Relaxed structures: PdAu2In

In PdAu2In, every Pd atom was replaced by Cu or Ag. Each began in the structure of PdAu2In, and the atoms and the lattice relaxed within its symmetry.

CuAu2In (P4/mmm), relaxed in r2SCAN (VASP):
{"group": "P4/mmm", "cell": {"a": 4.228, "c": 3.813}, "sites": [["Au", "2e", 0, 0.5, 0.5], ["Cu", "1a", 0, 0, 0], ["In", "1c", 0.5, 0.5, 0]]}

CuAu2In (P4/mmm), relaxed in PBEsol (VASP):
{"group": "P4/mmm", "cell": {"a": 4.176, "c": 3.809}, "sites": [["Au", "2e", 0, 0.5, 0.5], ["Cu", "1a", 0, 0, 0], ["In", "1c", 0.5, 0.5, 0]]}

AgAu2In (P4/mmm), relaxed in r2SCAN (VASP):
{"group": "P4/mmm", "cell": {"a": 4.43, "c": 3.766}, "sites": [["Ag", "1a", 0, 0, 0], ["Au", "2e", 0, 0.5, 0.5], ["In", "1c", 0.5, 0.5, 0]]}

AgAu2In (P4/mmm), relaxed in PBEsol (VASP):
{"group": "P4/mmm", "cell": {"a": 4.367, "c": 3.752}, "sites": [["Ag", "1a", 0, 0, 0], ["Au", "2e", 0, 0.5, 0.5], ["In", "1c", 0.5, 0.5, 0]]}

CuAu2In (P4/mmm), held on the lattice of PdAu2In, relaxed in r2SCAN (VASP):
{"group": "P4/mmm", "cell": {"a": 4.113, "c": 4.138}, "sites": [["Au", "2e", 0, 0.5, 0.5], ["Cu", "1a", 0, 0, 0], ["In", "1c", 0.5, 0.5, 0]]}

CuAu2In (P4/mmm), held on the lattice of PdAu2In, relaxed in PBEsol (VASP):
{"group": "P4/mmm", "cell": {"a": 4.072, "c": 4.105}, "sites": [["Au", "2e", 0, 0.5, 0.5], ["Cu", "1a", 0, 0, 0], ["In", "1c", 0.5, 0.5, 0]]}
